Relaxed structures: Ir5Pt

In Ir5Pt, every Pt atom was replaced by Ni, Pd or Au. Each began in the structure of Ir5Pt, and the atoms and the lattice relaxed within its symmetry.

Ir5Pt (Cmmm), relaxed in PBEsol (GPAW):
{"group": "Cmmm", "cell": {"a": 3.839, "b": 11.555, "c": 3.842}, "sites": [["Ir", "2a", 0, 0, 0], ["Ir", "4i", 0, 0.3314, 0], ["Ir", "4j", 0, 0.1705, 0.5], ["Pt", "2c", 0, 0.5, 0.5]]}

Ir5Pd (Cmmm), relaxed in PBEsol (GPAW):
{"group": "Cmmm", "cell": {"a": 3.831, "b": 11.544, "c": 3.831}, "sites": [["Ir", "2a", 0, 0, 0], ["Ir", "4i", 0, 0.3315, 0], ["Ir", "4j", 0, 0.1711, 0.5], ["Pd", "2c", 0, 0.5, 0.5]]}

Ir5Au (Cmmm), relaxed in PBEsol (GPAW):
{"group": "Cmmm", "cell": {"a": 3.865, "b": 11.717, "c": 3.861}, "sites": [["Au", "2c", 0, 0.5, 0.5], ["Ir", "2a", 0, 0, 0], ["Ir", "4i", 0, 0.3287, 0], ["Ir", "4j", 0, 0.1736, 0.5]]}

Ir5Ni (Cmmm), held on the lattice of Ir5Pt, relaxed in r2SCAN (VASP):
{"group": "Cmmm", "cell": {"a": 3.863, "b": 11.627, "c": 3.864}, "sites": [["Ir", "2a", 0, 0, 0], ["Ir", "4i", 0, 0.3353, 0], ["Ir", "4j", 0, 0.17, 0.5], ["Ni", "2c", 0, 0.5, 0.5]]}

Ir5Ni (Cmmm), held on the lattice of Ir5Pt, relaxed in PBEsol (GPAW):
{"group": "Cmmm", "cell": {"a": 3.839, "b": 11.555, "c": 3.842}, "sites": [["Ir", "2a", 0, 0, 0], ["Ir", "4i", 0, 0.3351, 0], ["Ir", "4j", 0, 0.1698, 0.5], ["Ni", "2c", 0, 0.5, 0.5]]}
